Relaxed structures: WSeTe

A second layer was laid on a sheet of WSeTe, in different stackings. The atoms and the in-plane lattice relaxed, and the threefold axis kept the layers from sliding.

A sheet of WSeTe, two layers, parallel, Se over W, relaxed in PBE+D3(BJ) (GPAW):
6
Lattice="3.3885 0 0 -1.6942 2.9345 0 0 0 23.0264" pbc="T T F"
Se 0 0 6.447
W 1.694 0.978 8.081
Te 0 0 9.959
Se 1.694 0.978 13.069
W 0 1.956 14.701
Te 1.694 0.978 16.579

A sheet of WSeTe, two layers, parallel, Se over a hollow, relaxed in PBE+D3(BJ) (GPAW):
6
Lattice="3.3886 0 0 -1.6943 2.9346 0 0 0 23.0264" pbc="T T F"
Se 0 0 6.417
W 1.694 0.978 8.052
Te 0 0 9.928
Se 0 1.956 13.097
W 0 0 14.732
Te 0 1.956 16.608

A sheet of WSeTe, two layers, turned 180°, Se over Te, relaxed in PBE+D3(BJ) (GPAW):
6
Lattice="3.3857 0 0 -1.6929 2.9321 0 0 0 23.7264" pbc="T T F"
Se 0 0 6.473
W 1.693 0.977 8.108
Te 0 0 9.989
Se 0 0 13.739
W 0 1.955 15.374
Te 0 0 17.253

A sheet of WSeTe, two layers, turned 180°, Se over a hollow, relaxed in PBE+D3(BJ) (GPAW):
6
Lattice="3.3903 0 0 -1.6952 2.9361 0 0 0 23.0264" pbc="T T F"
Se 0 0 6.375
W 1.695 0.979 8.009
Te 0 0 9.884
Se 0 1.957 13.142
W 1.695 0.979 14.773
Te 0 1.957 16.651
